Computed properties of WMo7N8 (P-6m2)

The starting structure is that of MoN (P6_3/mmc), with 1/8 of the Mo replaced by W in one ordered arrangement.

How was it computed?
Structure relaxed by PBEsol in a DFT program. Relaxed separately: the machine-learned potential MACE-MPA-0.

Computing times, on virtual CPUs of a shared Intel Xeon (Granite Rapids) server
Method | k-points | One run
PBEsol | 14×14×2 | 2.8 min on 1 CPU
r2SCAN | 14×14×2 | 1.9 min on 1 CPU
MACE-MPA-0 | n/a | under 1 s on 1 CPU
One run is the wall time to compute the 16-atom cell from scratch, at fixed geometry with those k-points, plus any analysis of its bands, orbitals and charges, which differs between methods.

The density of states is a broadened average over interpolated bands, and can be 20% or more from the value at the Fermi level itself. The k-mesh alone can make changes of about 3% in the density of states, so its trend here is hardly resolved. A review of the runs doubts the density of states, as the average over energy may be far from the value at the Fermi level itself, and can even change the other way.

What does the calculation predict?
Property | PBEsol | MACE-MPA-0
Formation energy (eV/atom) | −0.583 | −0.386
Volume per atom (Å³) | 9.84 | 9.94
Bulk modulus (GPa) | 384 | 422
Density of states within 0.4 eV of E_F (states/eV per atom) | 0.39 | n/a
Shear modulus (GPa) | 237 | 210
Highest phonon at Γ (cm⁻¹) | 627 | 622

It has no band gap in PBEsol, and the states at the Fermi level are mainly Mo d.

What is known of its stability?
At 0 K, PBEsol finds no imaginary vibration at the zone centre.

Where are the atoms?
The crystal is hexagonal (P-6m2). Its primitive cell in extended XYZ format, in Å:
16
Lattice="2.4535 1.4165 0 -2.4535 1.4165 0 0 0 22.6418" pbc="T T T"
N -0.818 1.417 18.345
N 0.818 1.417 21.293
N 0.818 1.417 1.349
N -0.818 1.417 15.606
N -0.818 1.417 7.036
N 0.818 1.417 9.955
N 0.818 1.417 12.686
N -0.818 1.417 4.297
Mo 0 0 16.969
Mo 0 0 19.783
Mo 0 0 14.145
Mo 0 0 5.673
Mo 0 0 11.321
Mo 0 0 8.497
Mo 0 0 2.859
W 0 0 0